Relaxed structures: Sc8C3O

In Sc8C3O, one Sc atom in 16 (next to 3 C) was replaced by In, Ta or W. All runs used one cell of 24 atoms, in which the atoms and the lattice relaxed.

Sc8C3O (R-3m), relaxed in r2SCAN:
{"group": "R-3m", "cell": {"a": 6.584, "c": 16.278}, "sites": [["C", "9d", 0, 0.5, 0.5], ["O", "3b", 0, 0, 0.5], ["Sc", "6c", 0, 0, 0.244], ["Sc", "18h", 0.0034, 0.5017, 0.7573]]}

Sc8C3O (R-3m), relaxed in PBEsol:
{"group": "R-3m", "cell": {"a": 6.52, "c": 16.131}, "sites": [["C", "9d", 0, 0.5, 0.5], ["O", "3b", 0, 0, 0.5], ["Sc", "6c", 0, 0, 0.2442], ["Sc", "18h", 0.0028, 0.5014, 0.7572]]}

Sc8C3O (R-3m), relaxed in HSE06:
{"group": "R-3m", "cell": {"a": 6.57, "c": 16.25}, "sites": [["C", "9d", 0, 0.5, 0.5], ["O", "3b", 0, 0, 0.5], ["Sc", "6c", 0, 0, 0.2439], ["Sc", "18h", 0.0043, 0.5022, 0.7574]]}

In substituting for Sc (next to 3 C) in Sc8C3O (R-3m), 1 in 16, relaxed in r2SCAN:
{"group": "R3m", "cell": {"a": 6.584, "c": 32.324}, "sites": [["C", "9b", 0.0084, 0.5042, 0.251], ["C", "9b", 0.1671, 0.3342, 0.0838], ["In", "3a", 0, 0, 0.8715], ["O", "3a", 0, 0, 0.2496], ["O", "3a", 0, 0, 0.7515], ["Sc", "3a", 0, 0, 0.1218], ["Sc", "3a", 0, 0, 0.3779], ["Sc", "3a", 0, 0, 0.6227], ["Sc", "9b", 0.004, 0.502, 0.1219], ["Sc", "9b", 0.0065, 0.5032, 0.6208], ["Sc", "9b", 0.1683, 0.3366, 0.7123], ["Sc", "9b", 0.169, 0.3381, 0.2119]]}

In substituting for Sc (next to 3 C) in Sc8C3O (R-3m), 1 in 16, relaxed in PBEsol:
{"group": "R3m", "cell": {"a": 6.52, "c": 32.037}, "sites": [["C", "9b", 0.009, 0.5045, 0.251], ["C", "9b", 0.1671, 0.3341, 0.0839], ["In", "3a", 0, 0, 0.8718], ["O", "3a", 0, 0, 0.2496], ["O", "3a", 0, 0, 0.7514], ["Sc", "3a", 0, 0, 0.1218], ["Sc", "3a", 0, 0, 0.3778], ["Sc", "3a", 0, 0, 0.6229], ["Sc", "9b", 0.0031, 0.5015, 0.1219], ["Sc", "9b", 0.0054, 0.5027, 0.6208], ["Sc", "9b", 0.1681, 0.3362, 0.7122], ["Sc", "9b", 0.169, 0.3379, 0.2117]]}

In substituting for Sc (next to 3 C) in Sc8C3O (R-3m), 1 in 16, relaxed in HSE06:
{"group": "R3m", "cell": {"a": 6.572, "c": 32.277}, "sites": [["C", "9b", 0.0008, 0.5004, 0.2496], ["C", "9b", 0.1708, 0.3416, 0.0824], ["In", "3a", 0, 0, 0.1281], ["O", "3a", 0, 0, 0.2486], ["O", "3a", 0, 0, 0.7501], ["Sc", "3a", 0, 0, 0.3774], ["Sc", "3a", 0, 0, 0.622], ["Sc", "3a", 0, 0, 0.8781], ["Sc", "9b", 0.0042, 0.5021, 0.621], ["Sc", "9b", 0.0052, 0.5026, 0.1215], ["Sc", "9b", 0.1689, 0.3379, 0.2115], ["Sc", "9b", 0.1704, 0.3407, 0.7126]]}

Ta substituting for Sc (next to 3 C) in Sc8C3O (R-3m), 1 in 16, relaxed in r2SCAN:
{"group": "R3m", "cell": {"a": 6.553, "c": 32.214}, "sites": [["C", "9b", 0.0125, 0.5063, 0.752], ["C", "9b", 0.1668, 0.3335, 0.5826], ["O", "3a", 0, 0, 0.2499], ["O", "3a", 0, 0, 0.7499], ["Sc", "3a", 0, 0, 0.3801], ["Sc", "3a", 0, 0, 0.6212], ["Sc", "3a", 0, 0, 0.8779], ["Sc", "9b", 0.0003, 0.5001, 0.1226], ["Sc", "9b", 0.0027, 0.5013, 0.6215], ["Sc", "9b", 0.0028, 0.5014, 0.3781], ["Sc", "9b", 0.1669, 0.3337, 0.2105], ["Ta", "3a", 0, 0, 0.1189]]}

Ta substituting for Sc (next to 3 C) in Sc8C3O (R-3m), 1 in 16, relaxed in PBEsol:
{"group": "R3m", "cell": {"a": 6.491, "c": 31.923}, "sites": [["C", "9b", 0.0001, 0.5001, 0.7507], ["C", "9b", 0.1723, 0.3447, 0.5815], ["O", "3a", 0, 0, 0.2499], ["O", "3a", 0, 0, 0.7501], ["Sc", "3a", 0, 0, 0.1224], ["Sc", "3a", 0, 0, 0.3786], ["Sc", "3a", 0, 0, 0.6201], ["Sc", "9b", 0.0001, 0.5001, 0.8773], ["Sc", "9b", 0.1667, 0.3334, 0.4562], ["Sc", "9b", 0.1678, 0.3356, 0.7119], ["Sc", "9b", 0.168, 0.336, 0.9552], ["Ta", "3a", 0, 0, 0.8807]]}

Ta substituting for Sc (next to 3 C) in Sc8C3O (R-3m), 1 in 16, relaxed in HSE06:
{"group": "R3m", "cell": {"a": 6.537, "c": 32.177}, "sites": [["C", "9b", 0.0004, 0.5002, 0.7507], ["C", "9b", 0.1726, 0.3451, 0.5816], ["O", "3a", 0, 0, 0.2503], ["O", "3a", 0, 0, 0.75], ["Sc", "3a", 0, 0, 0.122], ["Sc", "3a", 0, 0, 0.3787], ["Sc", "3a", 0, 0, 0.6198], ["Sc", "9b", 0.0014, 0.5007, 0.1227], ["Sc", "9b", 0.1677, 0.3355, 0.2109], ["Sc", "9b", 0.168, 0.3361, 0.955], ["Sc", "9b", 0.1684, 0.3369, 0.7118], ["Ta", "3a", 0, 0, 0.8811]]}

W substituting for Sc (next to 3 C) in Sc8C3O (R-3m), 1 in 16, relaxed in r2SCAN:
{"group": "R3m", "cell": {"a": 6.537, "c": 32.009}, "sites": [["C", "9b", 0.0001, 0.5001, 0.751], ["C", "9b", 0.1748, 0.3495, 0.5806], ["O", "3a", 0, 0, 0.2499], ["O", "3a", 0, 0, 0.7505], ["Sc", "3a", 0, 0, 0.1222], ["Sc", "3a", 0, 0, 0.3791], ["Sc", "3a", 0, 0, 0.6188], ["Sc", "9b", 0.0002, 0.5001, 0.8767], ["Sc", "9b", 0.1674, 0.3348, 0.4571], ["Sc", "9b", 0.1679, 0.3357, 0.7119], ["Sc", "9b", 0.1688, 0.3375, 0.955], ["W", "3a", 0, 0, 0.8827]]}

W substituting for Sc (next to 3 C) in Sc8C3O (R-3m), 1 in 16, relaxed in PBEsol:
{"group": "R3m", "cell": {"a": 6.475, "c": 31.717}, "sites": [["C", "9b", 0.1667, 0.3334, 0.0844], ["C", "9b", 0.1741, 0.3482, 0.5808], ["O", "3a", 0, 0, 0.2497], ["O", "3a", 0, 0, 0.7505], ["Sc", "3a", 0, 0, 0.1225], ["Sc", "3a", 0, 0, 0.3789], ["Sc", "3a", 0, 0, 0.619], ["Sc", "9b", 0.0005, 0.5002, 0.8766], ["Sc", "9b", 0.1676, 0.3353, 0.4571], ["Sc", "9b", 0.1677, 0.3355, 0.7118], ["Sc", "9b", 0.1687, 0.3373, 0.955], ["W", "3a", 0, 0, 0.8823]]}

W substituting for Sc (next to 3 C) in Sc8C3O (R-3m), 1 in 16, relaxed in HSE06:
{"group": "R3m", "cell": {"a": 6.52, "c": 31.97}, "sites": [["C", "9b", 0.0004, 0.5002, 0.751], ["C", "9b", 0.1744, 0.3488, 0.5808], ["O", "3a", 0, 0, 0.25], ["O", "3a", 0, 0, 0.7504], ["Sc", "3a", 0, 0, 0.1222], ["Sc", "3a", 0, 0, 0.3791], ["Sc", "3a", 0, 0, 0.6186], ["Sc", "9b", 0.1671, 0.3341, 0.2102], ["Sc", "9b", 0.1672, 0.3344, 0.4572], ["Sc", "9b", 0.1683, 0.3366, 0.7118], ["Sc", "9b", 0.1683, 0.3366, 0.9548], ["W", "3a", 0, 0, 0.8828]]}
